Relaxed structures: InAl2As3

Hydrostatic pressure was applied to InAl2As3. The atoms and the lattice relaxed at each pressure.

InAl2As3 (Imm2), relaxed in LDA (SIESTA):
{"group": "Imm2", "cell": {"a": 4.083, "b": 12.242, "c": 5.775}, "sites": [["Al", "4d", 0, 0.3312, 0.0004], ["As", "2b", 0, 0.5, 0.7765], ["As", "4d", 0, 0.1749, 0.737], ["In", "2a", 0, 0, 0.9988]]}

InAl2As3 (Imm2), at 1 GPa, relaxed in r2SCAN (VASP):
{"group": "Imm2", "cell": {"a": 4.088, "b": 12.268, "c": 5.792}, "sites": [["Al", "4d", 0, 0.3311, 0.0001], ["As", "2b", 0, 0.5, 0.7778], ["As", "4d", 0, 0.1753, 0.7366], ["In", "2a", 0, 0, 0.9987]]}

InAl2As3 (Imm2), at 1 GPa, relaxed in PBEsol (VASP):
{"group": "Imm2", "cell": {"a": 4.088, "b": 12.258, "c": 5.784}, "sites": [["Al", "4d", 0, 0.3312, 0.9997], ["As", "2b", 0, 0.5, 0.2237], ["As", "4d", 0, 0.1748, 0.2629], ["In", "2a", 0, 0, 0.0012]]}

InAl2As3 (Imm2), at 1 GPa, relaxed in LDA (SIESTA):
{"group": "Imm2", "cell": {"a": 4.064, "b": 12.186, "c": 5.749}, "sites": [["Al", "4d", 0, 0.3312, 0.0005], ["As", "2b", 0, 0.5, 0.7766], ["As", "4d", 0, 0.175, 0.7369], ["In", "2a", 0, 0, 0.9986]]}

InAl2As3 (Imm2), at 2 GPa, relaxed in r2SCAN (VASP):
{"group": "Imm2", "cell": {"a": 4.07, "b": 12.215, "c": 5.766}, "sites": [["Al", "4d", 0, 0.3312, 0.0003], ["As", "2b", 0, 0.5, 0.7779], ["As", "4d", 0, 0.1754, 0.7365], ["In", "2a", 0, 0, 0.9985]]}

InAl2As3 (Imm2), at 2 GPa, relaxed in PBEsol (VASP):
{"group": "Imm2", "cell": {"a": 4.07, "b": 12.203, "c": 5.757}, "sites": [["Al", "4d", 0, 0.3312, 0.0005], ["As", "2b", 0, 0.5, 0.7765], ["As", "4d", 0, 0.1749, 0.737], ["In", "2a", 0, 0, 0.9986]]}

InAl2As3 (Imm2), at 2 GPa, relaxed in LDA (SIESTA):
{"group": "Imm2", "cell": {"a": 4.047, "b": 12.134, "c": 5.723}, "sites": [["Al", "4d", 0, 0.3312, 0.0006], ["As", "2b", 0, 0.5, 0.7768], ["As", "4d", 0, 0.1751, 0.7368], ["In", "2a", 0, 0, 0.9983]]}

InAl2As3 (Imm2), at 4 GPa, relaxed in r2SCAN (VASP):
{"group": "Imm2", "cell": {"a": 4.037, "b": 12.118, "c": 5.719}, "sites": [["Al", "4d", 0, 0.3312, 0.0005], ["As", "2b", 0, 0.5, 0.7781], ["As", "4d", 0, 0.1755, 0.7364], ["In", "2a", 0, 0, 0.9981]]}

InAl2As3 (Imm2), at 4 GPa, relaxed in PBEsol (VASP):
{"group": "Imm2", "cell": {"a": 4.036, "b": 12.102, "c": 5.708}, "sites": [["Al", "4d", 0, 0.3312, 0.0007], ["As", "2b", 0, 0.5, 0.7767], ["As", "4d", 0, 0.175, 0.7369], ["In", "2a", 0, 0, 0.9981]]}

InAl2As3 (Imm2), at 4 GPa, relaxed in LDA (SIESTA):
{"group": "Imm2", "cell": {"a": 4.015, "b": 12.039, "c": 5.677}, "sites": [["Al", "4d", 0, 0.3312, 0.0008], ["As", "2b", 0, 0.5, 0.7771], ["As", "4d", 0, 0.1752, 0.7367], ["In", "2a", 0, 0, 0.9979]]}
